Relaxed structures: MoC

Films of MoC with (11-20) faces were cut to different thicknesses. Each has the bulk's composition, and bare surfaces. The in-plane lattice was held at the bulk's, and all atoms relaxed.

The (11-20) surface of MoC (P-6m2), 4.3 Å film, relaxed in PBEsol (Quantum ESPRESSO):
6
Lattice="2.8055 0 0 0 5.0031 0 0 0 15.8923" pbc="T T F"
Mo 0 2.393 6.612
C 1.403 0.935 6.658
C 1.403 3.36 7.946
Mo 0 4.993 7.946
C 1.403 0.935 9.235
Mo 0 2.393 9.28

The (11-20) surface of MoC (P-6m2), 5.8 Å film, relaxed in PBEsol (Quantum ESPRESSO):
8
Lattice="2.8055 0 0 0 5.0031 0 0 0 17.3385" pbc="T T F"
Mo 0 2.392 6.607
C 1.403 0.945 6.671
C 1.403 3.342 7.931
Mo 0 4.994 7.949
C 1.403 0.841 9.407
Mo 0 2.493 9.389
C 1.403 3.446 10.667
Mo 0 4.894 10.732

The (11-20) surface of MoC (P-6m2), 7.2 Å film, relaxed in PBEsol (Quantum ESPRESSO):
10
Lattice="2.8055 0 0 0 5.0031 0 0 0 18.7846" pbc="T T F"
Mo 0 2.408 6.594
C 1.403 0.959 6.675
C 1.403 3.334 7.941
Mo 0 4.987 7.955
C 1.403 0.82 9.392
Mo 0 2.488 9.392
C 1.403 3.334 10.843
Mo 0 4.987 10.83
C 1.403 0.959 12.11
Mo 0 2.408 12.191

The (11-20) surface of MoC (P-6m2), 8.7 Å film, relaxed in PBEsol (Quantum ESPRESSO):
12
Lattice="2.8055 0 0 0 5.0031 0 0 0 20.2308" pbc="T T F"
Mo 0 2.414 6.594
C 1.403 0.966 6.672
Mo 0 4.992 7.948
C 1.403 3.334 7.952
C 1.403 0.818 9.394
Mo 0 2.485 9.399
C 1.403 3.32 10.836
Mo 0 4.986 10.832
C 1.403 0.832 12.279
Mo 0 2.491 12.283
C 1.403 3.467 13.559
Mo 0 4.916 13.637
